Relaxed structures: Sc2Te3

Films of Sc2Te3 with (100) faces were cut to different thicknesses. Each has the bulk's composition, and bare surfaces. The in-plane lattice was held at the bulk's, and all atoms relaxed.

The (100) surface of Sc2Te3 (Fddd), 4.1 Å film, relaxed in HSE06:
20
Lattice="13.7001 0.009 0 -5.0106 10.5827 0 0 0 15.1584" pbc="T T F"
Te 3.514 2.127 5.974
Te 7.4 4.017 5.962
Te 1.29 6.575 5.962
Te 5.175 8.465 5.974
Te 0 0 6.201
Te -2.505 5.291 7.128
Sc 2.392 4.422 7.189
Sc 6.297 6.17 7.189
Sc 5.835 2.485 7.517
Sc 2.855 8.107 7.517
Sc 12.21 2.82 7.641
Sc -3.521 7.772 7.641
Te 6.85 0.005 8.031
Sc 1.953 0.874 7.969
Sc 6.737 9.717 7.969
Te 4.345 5.296 8.958
Te 10.645 1.288 9.196
Te 0.831 3.169 9.184
Te 7.859 7.422 9.184
Te -1.956 9.304 9.196

The (100) surface of Sc2Te3 (Fddd), 4.1 Å film, relaxed in PBEsol:
20
Lattice="13.4442 0 0 -4.9239 10.3995 0 0 0 15.1584" pbc="T T F"
Te 3.535 2.102 6.02
Te 4.985 8.297 6.02
Te 0 0 6.116
Te 7.395 3.874 6.222
Te 1.125 6.525 6.222
Te -2.462 5.2 7.012
Sc 2.346 4.343 7.229
Sc 6.174 6.057 7.229
Sc 12.013 2.711 7.396
Sc -3.492 7.689 7.396
Sc 5.692 2.489 7.762
Sc 2.829 7.91 7.762
Sc 1.914 0.857 7.93
Sc 6.606 9.543 7.93
Te 6.722 0 8.147
Te 10.309 1.325 8.936
Te -1.789 9.074 8.936
Te 4.26 5.2 9.043
Te 0.725 3.098 9.138
Te 7.795 7.302 9.138

The (100) surface of Sc2Te3 (Fddd), 4.1 Å film, relaxed in r2SCAN:
20
Lattice="13.7433 0.014 0 -5.0225 10.608 0 0 0 15.1584" pbc="T T F"
Te 3.542 2.166 5.974
Te 7.453 4.026 6.028
Te 1.268 6.596 6.028
Te 5.179 8.456 5.974
Te 0 0 6.177
Sc 2.395 4.433 7.224
Te -2.511 5.304 7.156
Sc 6.325 6.189 7.224
Sc 5.843 2.503 7.559
Sc 12.261 2.822 7.599
Sc -3.54 7.8 7.599
Sc 2.878 8.119 7.559
Sc 1.965 0.878 7.934
Sc 6.756 9.744 7.934
Te 6.872 0.007 8.003
Te 4.36 5.311 8.981
Te 10.651 1.299 9.13
Te -1.93 9.323 9.13
Te 0.819 3.145 9.185
Te 7.902 7.477 9.185

The (100) surface of Sc2Te3 (Fddd), 6.1 Å film, relaxed in HSE06:
30
Lattice="13.7001 0.009 0 -5.0106 10.5827 0 0 0 17.1942" pbc="T T F"
Te 6.155 3.961 6.044
Te -2.505 5.291 5.97
Te 2.534 6.631 6.044
Te 0 0 6.381
Te 3.604 1.492 6.585
Te 5.085 9.1 6.585
Sc 12.24 2.831 6.736
Sc -3.55 7.761 6.736
Sc 3.158 4.192 6.988
Sc 5.532 6.4 6.988
Te 6.85 0.005 7.834
Te 0.549 3.644 8.478
Te 8.141 6.948 8.478
Sc 1.761 0.834 8.597
Sc 5.578 2.641 8.597
Sc 3.112 7.951 8.597
Sc 6.929 9.758 8.597
Te 10.533 1.894 8.716
Te -1.844 8.698 8.716
Te 4.345 5.296 9.36
Sc 8.456 0.223 10.207
Sc 0.233 10.369 10.207
Sc -1.257 2.918 10.458
Sc 9.947 7.674 10.458
Te 3.438 1.843 10.609
Te 5.251 8.749 10.609
Te 0 0 10.813
Te 6.965 2.251 11.15
Te 1.724 8.341 11.15
Te -2.505 5.291 11.224

The (100) surface of Sc2Te3 (Fddd), 6.1 Å film, relaxed in PBEsol:
30
Lattice="13.4442 0 0 -4.9239 10.3995 0 0 0 17.1942" pbc="T T F"
Te 6.074 3.87 6.054
Te -2.462 5.2 6.079
Te 2.447 6.53 6.054
Te 0 0 6.384
Te 3.577 1.411 6.569
Te 4.943 8.988 6.569
Sc 12.026 2.717 6.751
Sc -3.506 7.683 6.751
Sc 3.094 4.1 6.988
Sc 5.426 6.299 6.988
Te 6.722 0 7.83
Te 0.568 3.607 8.477
Te 7.952 6.792 8.477
Sc 1.748 0.828 8.597
Sc 5.492 2.6 8.597
Sc 3.028 7.799 8.597
Sc 6.772 9.572 8.597
Te 10.294 1.847 8.718
Te -1.773 8.553 8.718
Te 4.26 5.2 9.364
Sc 8.312 0.205 10.206
Sc 0.209 10.194 10.206
Sc -1.203 2.819 10.443
Sc 9.723 7.581 10.443
Te 3.359 1.873 10.625
Te 5.162 8.527 10.625
Te 0 0 10.81
Te 6.843 2.246 11.14
Te -2.462 5.2 11.115
Te 1.678 8.154 11.14

The (100) surface of Sc2Te3 (Fddd), 6.1 Å film, relaxed in r2SCAN:
30
Lattice="13.7433 0.014 0 -5.0225 10.608 0 0 0 17.1942" pbc="T T F"
Te -2.511 5.304 5.981
Te 6.205 3.976 6.064
Te 2.516 6.646 6.064
Te 0 0 6.379
Te 3.602 1.524 6.567
Te 5.119 9.098 6.567
Sc 12.299 2.838 6.727
Sc -3.578 7.784 6.727
Sc 3.148 4.22 7.035
Sc 5.572 6.402 7.035
Te 6.872 0.007 7.8
Te 0.552 3.653 8.5
Te 8.169 6.969 8.5
Sc 1.775 0.841 8.597
Sc 5.595 2.649 8.597
Sc 3.126 7.973 8.597
Sc 6.946 9.781 8.597
Te 10.568 1.902 8.694
Te -1.847 8.72 8.694
Te 4.36 5.311 9.395
Sc 8.484 0.253 10.159
Sc 0.237 10.369 10.159
Sc -1.269 2.907 10.467
Sc 9.989 7.715 10.467
Te 3.461 1.82 10.627
Te 5.26 8.802 10.627
Te 0 0 10.815
Te 7.008 2.28 11.131
Te 1.713 8.342 11.131
Te -2.511 5.304 11.213

The (100) surface of Sc2Te3 (Fddd), 8.1 Å film, relaxed in HSE06:
40
Lattice="13.7001 0.009 0 -5.0106 10.5827 0 0 0 19.23" pbc="T T F"
Te 7.027 3.779 6.135
Te -2.505 5.291 6.074
Te 1.662 6.813 6.135
Te 0 0 6.383
Te 3.484 1.885 6.406
Te 5.205 8.707 6.406
Sc 12.243 2.865 6.877
Sc -3.553 7.727 6.877
Sc 2.522 4.442 7.05
Sc 6.168 6.15 7.05
Sc 5.58 2.624 8.21
Sc 3.11 7.968 8.21
Te 6.85 0.005 8.536
Sc 1.782 0.863 8.497
Sc 6.908 9.729 8.497
Te 10.559 1.735 8.68
Te 0.495 3.493 8.745
Te 8.194 7.099 8.745
Te -1.87 8.857 8.68
Te 4.345 5.296 8.969
Te -2.505 5.291 10.261
Te 7.345 3.498 10.485
Te 1.344 7.094 10.485
Te 3.709 1.73 10.55
Te 4.98 8.861 10.55
Te 0 0 10.694
Sc 8.632 0.868 10.733
Sc 0.058 9.724 10.733
Sc 12.43 2.628 11.02
Sc -3.74 7.963 11.02
Sc 9.372 4.447 12.18
Sc -0.682 6.145 12.18
Sc 5.393 2.861 12.353
Sc 3.297 7.731 12.353
Te 6.85 0.005 12.848
Te 10.335 1.889 12.824
Te -1.645 8.702 12.824
Te 0.177 3.774 13.095
Te 8.512 6.817 13.095
Te 4.345 5.296 13.156

The (100) surface of Sc2Te3 (Fddd), 8.1 Å film, relaxed in PBEsol:
40
Lattice="13.4442 0 0 -4.9239 10.3995 0 0 0 19.23" pbc="T T F"
Te 6.948 3.717 6.212
Te -2.462 5.2 6.239
Te 1.573 6.683 6.212
Te 0 0 6.41
Te 3.468 1.766 6.436
Te 5.052 8.633 6.436
Sc 12.091 2.75 6.875
Sc -3.571 7.649 6.875
Sc 2.528 4.32 7.041
Sc 5.993 6.08 7.041
Sc 5.491 2.578 8.275
Sc 3.03 7.821 8.275
Te 6.722 0 8.502
Sc 1.775 0.839 8.538
Sc 6.746 9.56 8.538
Te 10.334 1.738 8.66
Te -1.814 8.661 8.66
Te 0.529 3.469 8.769
Te 7.991 6.93 8.769
Te 4.26 5.2 9.008
Te -2.462 5.2 10.222
Te 7.251 3.469 10.461
Te 1.269 6.93 10.461
Te 3.612 1.738 10.57
Te 4.908 8.661 10.57
Te 0 0 10.728
Sc 8.497 0.839 10.692
Sc 0.024 9.56 10.692
Sc 12.213 2.578 10.955
Sc -3.692 7.821 10.955
Sc 9.25 4.32 12.189
Sc -0.729 6.08 12.189
Sc 5.369 2.75 12.355
Sc 3.151 7.649 12.355
Te 6.722 0 12.82
Te 10.19 1.766 12.794
Te -1.67 8.633 12.794
Te 0.226 3.717 13.018
Te 4.26 5.2 12.991
Te 8.295 6.683 13.018

The (100) surface of Sc2Te3 (Fddd), 8.1 Å film, relaxed in r2SCAN:
40
Lattice="13.7433 0.014 0 -5.0225 10.608 0 0 0 19.23" pbc="T T F"
Te -2.511 5.304 6.101
Te 7.102 3.771 6.162
Te 1.619 6.851 6.162
Te 0 0 6.382
Te 3.496 1.911 6.396
Te 5.224 8.711 6.396
Sc 12.286 2.858 6.861
Sc -3.566 7.764 6.861
Sc 2.502 4.462 7.044
Sc 6.219 6.16 7.044
Sc 5.602 2.627 8.209
Sc 3.118 7.995 8.209
Te 6.872 0.007 8.532
Sc 1.8 0.868 8.497
Sc 6.921 9.754 8.497
Te 10.583 1.743 8.664
Te 0.491 3.498 8.74
Te 8.23 7.124 8.74
Te -1.862 8.879 8.664
Te 4.36 5.311 8.93
Te -2.511 5.304 10.3
Te 7.363 3.505 10.49
Te 1.358 7.117 10.49
Te 3.711 1.736 10.566
Te 5.01 8.886 10.566
Te 0 0 10.698
Sc 8.672 0.875 10.733
Sc 0.049 9.747 10.733
Sc 12.474 2.634 11.021
Sc -3.753 7.988 11.021
Sc 9.374 4.469 12.186
Sc -0.653 6.153 12.186
Sc 5.415 2.851 12.369
Sc 3.306 7.771 12.369
Te 6.872 0.007 12.848
Te 10.368 1.918 12.834
Te -1.647 8.704 12.834
Te 0.231 3.764 13.068
Te 4.36 5.311 13.129
Te 8.49 6.858 13.068
